Relaxed structures: Na2TlInS4

In Na2TlInS4, one Tl atom in 4 was replaced by Zn, Cd or Hg. All runs used one cell of 32 atoms, in which the atoms and the lattice relaxed.

Na2TlInS4 (P2/m), relaxed in SG4 (VASP):
{"group": "P2/m", "cell": {"a": 6.653, "b": 3.835, "c": 7.019, "beta": 108.43}, "sites": [["In", "1g", 0.5, 0, 0.5], ["Na", "1a", 0, 0, 0], ["Na", "1e", 0.5, 0.5, 0], ["S", "2m", 0.2481, 0, 0.7232], ["S", "2n", 0.2663, 0.5, 0.2782], ["Tl", "1f", 0, 0.5, 0.5]]}

Na2TlInS4 (P2/m), relaxed in r2SCAN+D3(BJ) (our DFT code):
{"group": "P2/m", "cell": {"a": 6.673, "b": 3.846, "c": 6.949, "beta": 108.67}, "sites": [["In", "1g", 0.5, 0, 0.5], ["Na", "1a", 0, 0, 0], ["Na", "1e", 0.5, 0.5, 0], ["S", "2m", 0.2494, 0, 0.7271], ["S", "2n", 0.2652, 0.5, 0.2748], ["Tl", "1f", 0, 0.5, 0.5]]}

Na2TlInS4 (P2/m), relaxed in HSE06 (our DFT code):
{"group": "P2/m", "cell": {"a": 6.696, "b": 3.859, "c": 7.042, "beta": 108.51}, "sites": [["In", "1g", 0.5, 0, 0.5], ["Na", "1a", 0, 0, 0], ["Na", "1e", 0.5, 0.5, 0], ["S", "2m", 0.2467, 0, 0.7214], ["S", "2n", 0.2664, 0.5, 0.2798], ["Tl", "1f", 0, 0.5, 0.5]]}

Zn substituting for Tl in Na2TlInS4 (P2/m), 1 in 4, relaxed in r2SCAN (our DFT code):
{"group": "C2/m", "cell": {"a": 13.435, "b": 15.117, "c": 8.039, "beta": 123.85}, "sites": [["In", "8j", 0.2484, 0.1236, 0.504], ["Na", "2a", 0, 0, 0], ["Na", "2b", 0, 0.5, 0], ["Na", "4g", 0, 0.2426, 0], ["Na", "8j", 0.2492, 0.1241, 0.996], ["S", "4i", 0.2437, 0, 0.7237], ["S", "4i", 0.244, 0.5, 0.7215], ["S", "8j", 0.0094, 0.1169, 0.2854], ["S", "8j", 0.0099, 0.3727, 0.274], ["S", "8j", 0.2476, 0.2519, 0.7242], ["Tl", "2d", 0, 0.5, 0.5], ["Tl", "4h", 0, 0.2472, 0.5], ["Zn", "2c", 0, 0, 0.5]]}

Zn substituting for Tl in Na2TlInS4 (P2/m), 1 in 4, relaxed in PBEsol (our DFT code):
{"group": "C2/m", "cell": {"a": 13.331, "b": 15.018, "c": 8.03, "beta": 123.79}, "sites": [["In", "8j", 0.2484, 0.1234, 0.5041], ["Na", "2a", 0, 0, 0], ["Na", "2b", 0, 0.5, 0], ["Na", "4g", 0, 0.242, 0], ["Na", "8j", 0.2495, 0.1242, 0.9963], ["S", "4i", 0.2418, 0, 0.7225], ["S", "4i", 0.2435, 0.5, 0.7208], ["S", "8j", 0.0095, 0.1161, 0.2866], ["S", "8j", 0.0105, 0.3727, 0.2749], ["S", "8j", 0.2471, 0.2521, 0.7234], ["Tl", "2d", 0, 0.5, 0.5], ["Tl", "4h", 0, 0.2471, 0.5], ["Zn", "2c", 0, 0, 0.5]]}

Zn substituting for Tl in Na2TlInS4 (P2/m), 1 in 4, relaxed in SG4 (VASP):
{"group": "C2/m", "cell": {"a": 13.294, "b": 14.977, "c": 8.033, "beta": 123.69}, "sites": [["In", "8j", 0.2483, 0.1235, 0.5038], ["Na", "2a", 0, 0, 0], ["Na", "2b", 0, 0.5, 0], ["Na", "4g", 0, 0.2421, 0], ["Na", "8j", 0.2496, 0.1243, 0.9963], ["S", "4i", 0.2411, 0, 0.7216], ["S", "4i", 0.2434, 0.5, 0.7206], ["S", "8j", 0.0095, 0.1163, 0.2867], ["S", "8j", 0.0108, 0.3727, 0.2755], ["S", "8j", 0.2468, 0.2521, 0.7229], ["Tl", "2d", 0, 0.5, 0.5], ["Tl", "4h", 0, 0.2471, 0.5], ["Zn", "2c", 0, 0, 0.5]]}

Zn substituting for Tl in Na2TlInS4 (P2/m), 1 in 4, relaxed in r2SCAN+D3(BJ) (our DFT code):
{"group": "C2/m", "cell": {"a": 13.317, "b": 15.06, "c": 7.96, "beta": 123.91}, "sites": [["In", "8j", 0.2482, 0.1236, 0.5037], ["Na", "2a", 0, 0, 0], ["Na", "2b", 0, 0.5, 0], ["Na", "4g", 0, 0.2423, 0], ["Na", "8j", 0.2494, 0.1242, 0.9966], ["S", "4i", 0.2423, 0, 0.7246], ["S", "4i", 0.2443, 0.5, 0.7238], ["S", "8j", 0.0088, 0.1172, 0.2827], ["S", "8j", 0.0097, 0.3729, 0.2715], ["S", "8j", 0.2476, 0.252, 0.7263], ["Tl", "2d", 0, 0.5, 0.5], ["Tl", "4h", 0, 0.2472, 0.5], ["Zn", "2c", 0, 0, 0.5]]}

Zn substituting for Tl in Na2TlInS4 (P2/m), 1 in 4, relaxed in HSE06 (our DFT code):
{"group": "C2/m", "cell": {"a": 13.395, "b": 15.121, "c": 8.042, "beta": 123.65}, "sites": [["In", "8j", 0.2483, 0.1237, 0.5032], ["Na", "2a", 0, 0, 0], ["Na", "2b", 0, 0.5, 0], ["Na", "4g", 0, 0.2433, 0], ["Na", "8j", 0.2491, 0.1241, 0.996], ["S", "4i", 0.2434, 0.5, 0.7196], ["S", "4i", 0.2438, 0, 0.7217], ["S", "8j", 0.01, 0.1181, 0.2869], ["S", "8j", 0.0104, 0.3729, 0.2781], ["S", "8j", 0.2466, 0.2517, 0.7218], ["Tl", "2d", 0, 0.5, 0.5], ["Tl", "4h", 0, 0.2471, 0.5], ["Zn", "2c", 0, 0, 0.5]]}

Cd substituting for Tl in Na2TlInS4 (P2/m), 1 in 4, spin-polarized, relaxed in r2SCAN (our DFT code):
{"group": "C2/m", "cell": {"a": 13.408, "b": 15.362, "c": 8.042, "beta": 123.89}, "sites": [["Cd", "2c", 0, 0, 0.5], ["In", "8j", 0.2485, 0.1244, 0.4995], ["Na", "2a", 0, 0, 0], ["Na", "2b", 0, 0.5, 0], ["Na", "4g", 0, 0.248, 0], ["Na", "8j", 0.2488, 0.1243, 0.9968], ["S", "4i", 0.2439, 0.5, 0.7234], ["S", "4i", 0.2451, 0, 0.7217], ["S", "8j", 0.0116, 0.1244, 0.2753], ["S", "8j", 0.0119, 0.3743, 0.2755], ["S", "8j", 0.2445, 0.2506, 0.7226], ["Tl", "2d", 0, 0.5, 0.5], ["Tl", "4h", 0, 0.2481, 0.5]]}

Cd substituting for Tl in Na2TlInS4 (P2/m), 1 in 4, spin-polarized, relaxed in PBEsol (our DFT code):
{"group": "C2/m", "cell": {"a": 13.309, "b": 15.263, "c": 8.02, "beta": 123.73}, "sites": [["Cd", "2c", 0, 0, 0.5], ["In", "8j", 0.2485, 0.1243, 0.4998], ["Na", "2a", 0, 0, 0], ["Na", "2b", 0, 0.5, 0], ["Na", "4g", 0, 0.2475, 0], ["Na", "8j", 0.2489, 0.1243, 0.9968], ["S", "4i", 0.2435, 0.5, 0.7229], ["S", "4i", 0.2443, 0, 0.721], ["S", "8j", 0.0117, 0.1239, 0.2767], ["S", "8j", 0.0123, 0.3743, 0.2763], ["S", "8j", 0.2443, 0.2507, 0.7221], ["Tl", "2d", 0, 0.5, 0.5], ["Tl", "4h", 0, 0.2481, 0.5]]}

Cd substituting for Tl in Na2TlInS4 (P2/m), 1 in 4, spin-polarized, relaxed in r2SCAN+D3(BJ) (our DFT code):
{"group": "C2/m", "cell": {"a": 13.323, "b": 15.275, "c": 7.963, "beta": 123.98}, "sites": [["Cd", "2c", 0, 0, 0.5], ["In", "8j", 0.2486, 0.1243, 0.4999], ["Na", "2a", 0, 0, 0], ["Na", "2b", 0, 0.5, 0], ["Na", "4g", 0, 0.248, 0], ["Na", "8j", 0.249, 0.1243, 0.9971], ["S", "4i", 0.2444, 0.5, 0.7255], ["S", "4i", 0.2457, 0, 0.7244], ["S", "8j", 0.011, 0.1242, 0.2733], ["S", "8j", 0.0111, 0.3743, 0.2731], ["S", "8j", 0.2451, 0.2506, 0.725], ["Tl", "2d", 0, 0.5, 0.5], ["Tl", "4h", 0, 0.2481, 0.5]]}

Hg substituting for Tl in Na2TlInS4 (P2/m), 1 in 4, spin-polarized, relaxed in r2SCAN (our DFT code):
{"group": "C2/m", "cell": {"a": 13.544, "b": 15.315, "c": 8.008, "beta": 123.81}, "sites": [["Hg", "2c", 0, 0, 0.5], ["In", "8j", 0.2467, 0.376, 0.4922], ["Na", "2a", 0, 0, 0], ["Na", "2b", 0, 0.5, 0], ["Na", "4g", 0, 0.2483, 0], ["Na", "8j", 0.2491, 0.124, 0.9959], ["S", "4i", 0.2432, 0.5, 0.7211], ["S", "4i", 0.244, 0.5, 0.2676], ["S", "8j", 0.0088, 0.3729, 0.2732], ["S", "8j", 0.0131, 0.1213, 0.2841], ["S", "8j", 0.2474, 0.2518, 0.7243], ["Tl", "2d", 0, 0.5, 0.5], ["Tl", "4h", 0, 0.2505, 0.5]]}

Hg substituting for Tl in Na2TlInS4 (P2/m), 1 in 4, spin-polarized, relaxed in PBEsol (our DFT code):
{"group": "C2/m", "cell": {"a": 13.422, "b": 15.242, "c": 7.992, "beta": 123.73}, "sites": [["Hg", "2c", 0, 0, 0.5], ["In", "8j", 0.2476, 0.3758, 0.494], ["Na", "2a", 0, 0, 0], ["Na", "2b", 0, 0.5, 0], ["Na", "4g", 0, 0.2482, 0], ["Na", "8j", 0.2489, 0.124, 0.9959], ["S", "4i", 0.243, 0.5, 0.721], ["S", "4i", 0.2465, 0.5, 0.2703], ["S", "8j", 0.0098, 0.3731, 0.2744], ["S", "8j", 0.0134, 0.1215, 0.2843], ["S", "8j", 0.2466, 0.2517, 0.7235], ["Tl", "2d", 0, 0.5, 0.5], ["Tl", "4h", 0, 0.2503, 0.5]]}

Hg substituting for Tl in Na2TlInS4 (P2/m), 1 in 4, spin-polarized, relaxed in r2SCAN+D3(BJ) (our DFT code):
{"group": "C2/m", "cell": {"a": 13.449, "b": 15.241, "c": 7.934, "beta": 123.95}, "sites": [["Hg", "2c", 0, 0, 0.5], ["In", "8j", 0.2471, 0.376, 0.4928], ["Na", "2a", 0, 0, 0], ["Na", "2b", 0, 0.5, 0], ["Na", "4g", 0, 0.248, 0], ["Na", "8j", 0.2489, 0.124, 0.9959], ["S", "4i", 0.244, 0.5, 0.7238], ["S", "4i", 0.2446, 0.5, 0.2664], ["S", "8j", 0.0083, 0.373, 0.2709], ["S", "8j", 0.0121, 0.1216, 0.281], ["S", "8j", 0.2477, 0.2517, 0.7264], ["Tl", "2d", 0, 0.5, 0.5], ["Tl", "4h", 0, 0.2507, 0.5]]}

Hg substituting for Tl in Na2TlInS4 (P2/m), 1 in 4, spin-polarized, relaxed in HSE06 (our DFT code):
{"group": "C2/m", "cell": {"a": 13.551, "b": 15.269, "c": 8.023, "beta": 123.69}, "sites": [["Hg", "2c", 0, 0, 0.5], ["In", "8j", 0.2455, 0.376, 0.4907], ["Na", "2a", 0, 0, 0], ["Na", "2b", 0, 0.5, 0], ["Na", "4g", 0, 0.2491, 0], ["Na", "8j", 0.2492, 0.1239, 0.9959], ["S", "4i", 0.2416, 0.5, 0.7176], ["S", "4i", 0.2423, 0.5, 0.268], ["S", "8j", 0.0086, 0.3726, 0.2765], ["S", "8j", 0.0139, 0.1208, 0.2888], ["S", "8j", 0.2469, 0.2519, 0.7218], ["Tl", "2d", 0, 0.5, 0.5], ["Tl", "4h", 0, 0.2506, 0.5]]}
